Relaxed structures: VS

Films of VS with (010) faces were cut to different thicknesses. Each has the bulk's composition, and bare surfaces. The in-plane lattice was held at the bulk's, and all atoms relaxed.

The (010) surface of VS (Pnma), 4.7 Å film, spin-polarized, relaxed in r2SCAN:
12
Lattice="5.758 0 0 0 5.842 0 0 0 16.1513" pbc="T T F"
S 0.276 1.482 6.261
S 2.603 4.403 6.261
V 4.319 0.021 6.928
V 4.319 2.942 6.928
V 1.44 0.021 8.076
S 3.141 1.482 8.076
V 1.44 2.942 8.076
S 5.496 4.403 8.076
V 4.319 0.021 9.223
V 4.319 2.942 9.223
S 0.276 1.482 9.89
S 2.603 4.403 9.89

The (010) surface of VS (Pnma), 4.7 Å film, spin-polarized, relaxed in PBEsol:
12
Lattice="5.7173 0 0 0 5.7683 0 0 0 16.1513" pbc="T T F"
S 0.308 1.463 6.321
S 2.55 4.347 6.321
V 4.288 0.021 6.944
V 4.288 2.905 6.944
V 1.429 0.021 8.076
S 3.095 1.463 8.076
V 1.429 2.905 8.076
S 5.481 4.347 8.076
V 4.288 0.021 9.207
V 4.288 2.905 9.207
S 0.308 1.463 9.83
S 2.55 4.347 9.83

The (010) surface of VS (Pnma), 6.3 Å film, relaxed in r2SCAN:
16
Lattice="5.758 0 0 0 5.842 0 0 0 17.727" pbc="T T F"
S 0.211 1.461 6.229
S 2.668 4.382 6.229
V 4.319 0 7.015
V 4.319 2.921 7.015
V 1.44 0 7.922
V 1.44 2.921 7.922
S 3.247 1.461 8.24
S 5.39 4.382 8.24
S 0.368 1.461 9.487
S 2.511 4.382 9.487
V 4.319 0 9.805
V 4.319 2.921 9.805
V 1.44 0 10.712
V 1.44 2.921 10.712
S 3.09 1.461 11.498
S 5.547 4.382 11.498

The (010) surface of VS (Pnma), 6.3 Å film, relaxed in PBEsol:
16
Lattice="5.7173 0 0 0 5.7683 0 0 0 17.727" pbc="T T F"
S 0.222 1.442 6.254
S 2.636 4.326 6.254
V 4.288 0 7.023
V 4.288 2.884 7.023
V 1.43 0 7.907
V 1.429 2.884 7.907
S 3.225 1.442 8.266
S 5.351 4.326 8.266
S 0.366 1.442 9.461
S 2.493 4.326 9.461
V 4.288 0 9.82
V 4.288 2.884 9.82
V 1.429 0 10.704
V 1.429 2.884 10.704
S 3.081 1.442 11.473
S 5.495 4.326 11.473

The (010) surface of VS (Pnma), 7.9 Å film, relaxed in r2SCAN:
20
Lattice="5.758 0 0 0 5.842 0 0 0 19.3026" pbc="T T F"
S 0.286 1.508 6.261
S 2.593 4.429 6.261
V 4.207 2.902 6.863
V 4.43 5.823 6.863
V 1.218 0.057 8.023
V 1.661 2.978 8.023
S 3.261 1.362 8.097
S 5.376 4.283 8.097
S 0.455 1.634 9.651
V 4.054 2.899 9.651
S 2.424 4.555 9.651
V 4.583 5.82 9.651
S 3.261 1.362 11.205
S 5.376 4.283 11.205
V 1.218 0.057 11.28
V 1.661 2.978 11.28
V 4.207 2.902 12.44
V 4.43 5.823 12.44
S 0.286 1.508 13.042
S 2.593 4.429 13.042

The (010) surface of VS (Pnma), 7.9 Å film, relaxed in PBEsol:
20
Lattice="5.7173 0 0 0 5.7683 0 0 0 19.3026" pbc="T T F"
S 0.305 1.484 6.325
S 2.554 4.368 6.325
V 4.203 2.873 6.893
V 4.373 5.757 6.893
V 1.252 0.042 8.067
S 3.232 1.361 8.128
V 1.607 2.926 8.067
S 5.344 4.245 8.128
S 0.449 1.593 9.651
V 4.064 2.877 9.651
S 2.41 4.477 9.651
V 4.512 5.761 9.651
V 1.252 0.042 11.235
S 3.232 1.361 11.175
V 1.607 2.926 11.235
S 5.344 4.245 11.175
V 4.203 2.873 12.409
V 4.373 5.757 12.409
S 0.305 1.484 12.977
S 2.554 4.368 12.977

The (010) surface of VS (Pnma), 9.5 Å film, relaxed in r2SCAN:
24
Lattice="5.758 0 0 0 5.842 0 0 0 20.8783" pbc="T T F"
S 0.27 1.519 6.207
S 2.609 4.44 6.207
V 4.158 2.881 6.85
V 4.479 5.802 6.85
V 1.183 0.052 7.92
V 1.696 2.973 7.92
S 3.26 1.318 8.092
S 5.377 4.239 8.092
S 0.464 1.623 9.58
V 4.045 2.875 9.625
S 2.415 4.544 9.58
V 4.592 5.796 9.625
V 1.166 0.046 11.254
S 3.343 1.298 11.298
V 1.713 2.967 11.254
S 5.294 4.219 11.298
S 0.381 1.603 12.786
S 2.498 4.524 12.786
V 4.062 2.869 12.959
V 4.575 5.79 12.959
V 1.279 0.04 14.028
V 1.6 2.961 14.028
S 3.149 1.402 14.671
S 5.488 4.323 14.671

The (010) surface of VS (Pnma), 9.5 Å film, relaxed in PBEsol:
24
Lattice="5.7173 0 0 0 5.7683 0 0 0 20.8783" pbc="T T F"
S 0.278 1.48 6.295
S 2.581 4.364 6.295
V 4.185 2.85 6.917
V 4.391 5.734 6.917
V 1.232 0.026 7.983
V 1.626 2.91 7.983
S 3.236 1.332 8.159
S 5.34 4.216 8.159
S 0.449 1.594 9.588
S 2.409 4.478 9.588
V 4.048 2.854 9.686
V 4.527 5.738 9.686
V 1.19 0.03 11.192
V 1.669 2.915 11.192
S 3.308 1.29 11.291
S 5.268 4.174 11.291
S 0.378 1.552 12.719
S 2.481 4.437 12.719
V 4.091 2.858 12.895
V 4.485 5.742 12.895
V 1.326 0.034 13.961
V 1.533 2.918 13.961
S 3.137 1.404 14.584
S 5.439 4.289 14.584
